Relaxed structures: MgP2

In MgP2, every P atom was replaced by As or Sb. Each began in the structure of MgP2, and the atoms and the lattice relaxed within its symmetry.

MgSb2 (Pna21), relaxed in PBEsol:
{"group": "Pna2_1", "cell": {"a": 11.174, "b": 6.146, "c": 6.214}, "sites": [["Mg", "4a", 0.1477, 0.8902, 0.9995], ["Sb", "4a", 0.0018, 0.2383, 0.8441], ["Sb", "4a", 0.1407, 0.5704, 0.6701]]}
